Relaxed structures: BaIr2Sn2

The outermost plane of Sn on both faces of a (010) film of BaIr2Sn2 was replaced by Si, Ge or Pb. The film has 20 atoms in its cell. They relaxed, at the in-plane lattice that an earlier step gave it.

A (010) film of BaIr2Sn2, about 12 Å thick (on the ordered crystal's own axes), relaxed in PBEsol:
20
Lattice="6.3173 0 0 -3.1587 6.7732 0 0 0 23.0216" pbc="T T F"
Sn -1.579 3.387 6.496
Ba 0 0 7.223
Ir 3.272 1.445 7.426
Ir -0.113 5.328 7.426
Sn 1.579 3.387 7.784
Sn 3.159 0 9.573
Ba -1.579 3.387 9.933
Ir 1.519 1.958 10.003
Ir 1.64 4.815 10.003
Sn 0 0 10.811
Sn 1.579 3.387 12.21
Ir 0.061 1.429 13.019
Ir 3.098 5.344 13.019
Ba 3.159 0 13.088
Sn -1.579 3.387 13.448
Sn 0 0 15.237
Ir 4.625 1.941 15.596
Ir -1.466 4.832 15.596
Ba 1.579 3.387 15.798
Sn 3.159 0 16.526

A (010) film of BaIr2Sn2, about 12 Å thick (on the ordered crystal's own axes), relaxed in r2SCAN:
20
Lattice="6.3173 0 0 -3.1587 6.7732 0 0 0 23.0216" pbc="T T F"
Sn -1.579 3.387 6.37
Ba 0 0 7.093
Ir 3.278 1.497 7.353
Ir -0.119 5.277 7.353
Sn 1.579 3.387 7.814
Sn 3.159 0 9.469
Ba -1.579 3.387 9.913
Ir 1.526 1.937 10.02
Ir 1.632 4.836 10.02
Sn 0 0 10.808
Sn 1.579 3.387 12.214
Ir 0.053 1.45 13.002
Ir 3.106 5.323 13.002
Ba 3.159 0 13.109
Sn -1.579 3.387 13.553
Sn 0 0 15.207
Ir 4.619 1.89 15.669
Ir -1.46 4.883 15.669
Ba 1.579 3.387 15.929
Sn 3.159 0 16.652

A (010) film of BaIr2Sn2, about 12 Å thick (on the ordered crystal's own axes), with Si for the outermost Sn, relaxed in PBEsol:
20
Lattice="6.3173 0 0 -3.1587 6.7732 0 0 0 23.032" pbc="T T F"
Si -1.579 3.387 6.828
Ba 0 0 7.173
Ir 3.433 1.704 7.454
Ir -0.274 5.069 7.454
Sn 1.579 3.387 7.883
Sn 3.159 0 9.421
Ir 1.555 1.938 10.081
Ba -1.579 3.387 10.055
Ir 1.603 4.835 10.081
Sn 0 0 10.767
Sn 1.579 3.387 12.265
Ba 3.159 0 12.977
Ir 0.024 1.449 12.951
Ir 3.135 5.324 12.951
Sn -1.579 3.387 13.611
Sn 0 0 15.149
Ir 4.464 1.682 15.578
Ir -1.305 5.091 15.578
Ba 1.579 3.387 15.859
Si 3.159 0 16.204

A (010) film of BaIr2Sn2, about 12 Å thick (on the ordered crystal's own axes), with Si for the outermost Sn, relaxed in r2SCAN:
20
Lattice="6.3173 0 0 -3.1587 6.7732 0 0 0 23.032" pbc="T T F"
Si -1.579 3.387 6.744
Ba 0 0 7.04
Ir 3.423 1.725 7.361
Ir -0.264 5.048 7.361
Sn 1.579 3.387 7.895
Sn 3.159 0 9.323
Ba -1.579 3.387 10.047
Ir 1.562 1.916 10.077
Ir 1.596 4.858 10.077
Sn 0 0 10.78
Sn 1.579 3.387 12.252
Ba 3.159 0 12.985
Ir 0.017 1.471 12.955
Ir 3.142 5.302 12.955
Sn -1.579 3.387 13.709
Sn 0 0 15.137
Ir 4.474 1.662 15.671
Ir -1.315 5.112 15.671
Ba 1.579 3.387 15.992
Si 3.159 0 16.288

A (010) film of BaIr2Sn2, about 12 Å thick (on the ordered crystal's own axes), with Ge for the outermost Sn, relaxed in PBEsol:
20
Lattice="6.3173 0 0 -3.1587 6.7732 0 0 0 23.032" pbc="T T F"
Ge -1.579 3.387 6.718
Ba 0 0 7.194
Ir 3.389 1.64 7.467
Ir -0.23 5.133 7.467
Sn 1.579 3.387 7.868
Sn 3.159 0 9.472
Ba -1.579 3.387 10.003
Ir 1.544 1.941 10.067
Ir 1.614 4.832 10.067
Sn 0 0 10.781
Sn 1.579 3.387 12.251
Ba 3.159 0 13.029
Ir 0.035 1.446 12.965
Ir 3.123 5.327 12.965
Sn -1.579 3.387 13.56
Sn 0 0 15.164
Ir 4.508 1.746 15.565
Ir -1.349 5.027 15.565
Ba 1.579 3.387 15.838
Ge 3.159 0 16.314

A (010) film of BaIr2Sn2, about 12 Å thick (on the ordered crystal's own axes), with Ge for the outermost Sn, relaxed in r2SCAN:
20
Lattice="6.3173 0 0 -3.1587 6.7732 0 0 0 23.032" pbc="T T F"
Ge -1.579 3.387 6.623
Ba 0 0 7.062
Ir 3.382 1.668 7.381
Ir -0.223 5.105 7.381
Sn 1.579 3.387 7.884
Sn 3.159 0 9.373
Ba -1.579 3.387 9.992
Ir 1.552 1.919 10.067
Ir 1.606 4.854 10.067
Sn 0 0 10.789
Sn 1.579 3.387 12.243
Ba 3.159 0 13.04
Ir 0.027 1.467 12.965
Ir 3.132 5.306 12.965
Sn -1.579 3.387 13.659
Sn 0 0 15.148
Ir 4.515 1.719 15.651
Ir -1.356 5.054 15.651
Ba 1.579 3.387 15.97
Ge 3.159 0 16.409

A (010) film of BaIr2Sn2, about 12 Å thick (on the ordered crystal's own axes), with Pb for the outermost Sn, relaxed in PBEsol:
20
Lattice="6.3173 0 0 -3.1587 6.7732 0 0 0 23.032" pbc="T T F"
Pb -1.579 3.387 6.356
Ba 0 0 7.273
Ir 3.217 1.372 7.449
Ir -0.059 5.402 7.449
Sn 1.579 3.387 7.746
Sn 3.159 0 9.646
Ba -1.579 3.387 9.872
Ir 1.506 1.965 9.978
Ir 1.653 4.808 9.978
Sn 0 0 10.84
Sn 1.579 3.387 12.192
Ir 0.074 1.422 13.054
Ir 3.085 5.351 13.054
Ba 3.159 0 13.16
Sn -1.579 3.387 13.386
Sn 0 0 15.286
Ir 4.679 2.015 15.583
Ir -1.521 4.758 15.583
Ba 1.579 3.387 15.759
Pb 3.159 0 16.676

A (010) film of BaIr2Sn2, about 12 Å thick (on the ordered crystal's own axes), with Pb for the outermost Sn, relaxed in r2SCAN:
20
Lattice="6.3173 0 0 -3.1587 6.7732 0 0 0 23.032" pbc="T T F"
Pb -1.579 3.387 6.222
Ba 0 0 7.147
Ir 3.232 1.412 7.351
Ir -0.074 5.361 7.351
Sn 1.579 3.387 7.774
Sn 3.159 0 9.522
Ba -1.579 3.387 9.856
Ir 1.51 1.948 9.995
Ir 1.649 4.825 9.995
Sn 0 0 10.834
Sn 1.579 3.387 12.198
Ir 0.07 1.439 13.037
Ir 3.089 5.334 13.037
Ba 3.159 0 13.176
Sn -1.579 3.387 13.51
Sn 0 0 15.258
Ir 4.664 1.975 15.681
Ir -1.506 4.799 15.681
Ba 1.579 3.387 15.885
Pb 3.159 0 16.81
